Trigonal Ba2LaPt3Sn3 from first principles

This crystal was modelled from BaAuSn (P-6m2) by replacing Au by Pt, then replacing 33.3% of the Ba by La in an ordered pattern.

Structure relaxed by r2SCAN in our DFT code. Relaxed separately: the hybrid HSE06 (our DFT code), PBEsol (our DFT code) and the machine-learned potential PET-MAD-S 1.6.

Computing times, on virtual CPUs of a shared AMD EPYC server
Method | k-points | One run
r2SCAN (our DFT code) | 5×5×5 | 69 s on 1 CPU
PBEsol (our DFT code) | 5×5×5 | 41 s on 1 CPU
LAK (VASP) | 5×5×5 | not given
MS-PBEl (VASP) | 5×5×5 | not given
HSE06 (our DFT code) | 5×5×5 | 80 s on 6 CPUs
HSEsol (our DFT code) | 5×5×5 | 72 s on 6 CPUs
PET-MAD-S 1.6 | n/a | under 1 s on 1 CPU
One run is the wall time to compute the 9-atom cell from scratch, at fixed geometry with those k-points, plus any analysis of its bands, orbitals and charges, which differs between methods.

A machine-learned potential finds that this structure, once disturbed, distorts and gains at least 16 meV per atom. HSE06 tends to make a metal's bands too wide and its moments too large, so a GGA is often nearer to measurement. The density of states is a broadened average over interpolated bands, and can be 20% or more from the value at the Fermi level itself.

The crystal is trigonal, R32 (No. 155, hexagonal axes), with a = 8.068 Å, c = 13.418 Å. Its sites are Sn 9e (0, 0.3342, 1/2); La 3a (0, 0, 0); Ba 6c (0, 0, 0.3340); Pt 9e (0, 0.6641, 1/2).

Method | Formation energy (eV/atom) | Volume per atom (Å³) | Density of states within 0.4 eV of E_F (states/eV per atom)
r2SCAN | −0.893 | 28.01 | 0.67
HSE06 | −0.895 | 27.75 | 0.54
PBEsol | −0.794 | 26.80 | 0.66
PET-MAD-S 1.6 | −0.917 | 28.11 | n/a

It has no band gap in r2SCAN. It has none in HSE06 or HSEsol either.

At 0 K, PBEsol finds it unstable, with imaginary vibration at the zone centre (down to 26i cm⁻¹).